In2Al5 (C2/m)

The starting structure is that of Al (Fm-3m), with 2/7 of the Al replaced by In in one ordered arrangement.

We optimised the atoms and lattice with plane-wave LDA in GPAW, keeping the symmetry. For comparison we relaxed it with the machine-learned potential PET-OMat-S.

Computing times, on virtual CPUs of a shared server
Method | k-points | One run
LDA (GPAW) | 14×14×4 | 2.1 min on 8 CPUs
PET-OMat-S | n/a | under 1 s on 1 CPU
One run is the wall time to compute the 7-atom cell from scratch, at fixed geometry with those k-points, plus any analysis of its bands, orbitals and charges, which differs between methods.

The density of states is a broadened average over interpolated bands, and can be 20% or more from the value at the Fermi level itself.

{"space_group": "C2/m (No. 12)", "abc_angstrom": [8.942, 2.964, 9.971], "angles": [90, 95.15, 90], "sites": [["Al", "4i", 0.2149, 0, 0.3794], ["Al", "2d", 0, 0.5, 0.5], ["Al", "4i", 0.072, 0, 0.7422], ["In", "4i", 0.6408, 0, 0.096]]}

Property | Method and value
Formation energy (eV/atom) | LDA gives 0.077, PET-OMat-S gives 0.093
Volume per atom (Å³) | LDA gives 18.80, PET-OMat-S gives 20.24
Density of states at E_F (states/eV per atom) | LDA gives 0.40
Highest phonon at Γ (cm⁻¹) | PET-OMat-S gives 330

It has no band gap in LDA.

At 0 K, local-orbital RPBE in the program SIESTA finds almost no stiffness against one strain. In LDA it is unstable against its elements.